Relaxed structures: SrPd5Ge2

Hydrostatic pressure was applied to SrPd5Ge2. The atoms and the lattice relaxed at each pressure.

SrPd5Ge2 (Immm), at 3 GPa, relaxed in r2SCAN (VASP):
{"group": "Immm", "cell": {"a": 3.938, "b": 7.152, "c": 9.93}, "sites": [["Ge", "4j", 0, 0.5, 0.2439], ["Pd", "2d", 0, 0.5, 0], ["Pd", "8l", 0, 0.1931, 0.35], ["Sr", "2a", 0, 0, 0]]}

SrPd5Ge2 (Immm), at 3 GPa, relaxed in PBEsol (GPAW):
{"group": "Immm", "cell": {"a": 3.878, "b": 7.13, "c": 9.858}, "sites": [["Ge", "4j", 0, 0.5, 0.2454], ["Pd", "2d", 0, 0.5, 0], ["Pd", "8l", 0, 0.1931, 0.3514], ["Sr", "2a", 0, 0, 0]]}

SrPd5Ge2 (Immm), at 6 GPa, relaxed in r2SCAN (VASP):
{"group": "Immm", "cell": {"a": 3.899, "b": 7.122, "c": 9.85}, "sites": [["Ge", "4j", 0, 0.5, 0.2451], ["Pd", "2d", 0, 0.5, 0], ["Pd", "8l", 0, 0.1933, 0.3508], ["Sr", "2a", 0, 0, 0]]}

SrPd5Ge2 (Immm), at 6 GPa, relaxed in PBEsol (GPAW):
{"group": "Immm", "cell": {"a": 3.841, "b": 7.102, "c": 9.784}, "sites": [["Ge", "4j", 0, 0.5, 0.2465], ["Pd", "2d", 0, 0.5, 0], ["Pd", "8l", 0, 0.1933, 0.3521], ["Sr", "2a", 0, 0, 0]]}

SrPd5Ge2 (Immm), at 9 GPa, relaxed in r2SCAN (VASP):
{"group": "Immm", "cell": {"a": 3.864, "b": 7.095, "c": 9.78}, "sites": [["Ge", "4j", 0, 0.5, 0.2461], ["Pd", "2d", 0, 0.5, 0], ["Pd", "8l", 0, 0.1935, 0.3515], ["Sr", "2a", 0, 0, 0]]}

SrPd5Ge2 (Immm), at 9 GPa, relaxed in PBEsol (GPAW):
{"group": "Immm", "cell": {"a": 3.808, "b": 7.076, "c": 9.72}, "sites": [["Ge", "4j", 0, 0.5, 0.2474], ["Pd", "2d", 0, 0.5, 0], ["Pd", "8l", 0, 0.1936, 0.3526], ["Sr", "2a", 0, 0, 0]]}

SrPd5Ge2 (Immm), at 12 GPa, relaxed in r2SCAN (VASP):
{"group": "Immm", "cell": {"a": 3.831, "b": 7.07, "c": 9.722}, "sites": [["Ge", "4j", 0, 0.5, 0.2469], ["Pd", "2d", 0, 0.5, 0], ["Pd", "8l", 0, 0.1938, 0.352], ["Sr", "2a", 0, 0, 0]]}

SrPd5Ge2 (Immm), at 12 GPa, relaxed in PBEsol (GPAW):
{"group": "Immm", "cell": {"a": 3.777, "b": 7.053, "c": 9.663}, "sites": [["Ge", "4j", 0, 0.5, 0.2482], ["Pd", "2d", 0, 0.5, 0], ["Pd", "8l", 0, 0.1938, 0.353], ["Sr", "2a", 0, 0, 0]]}
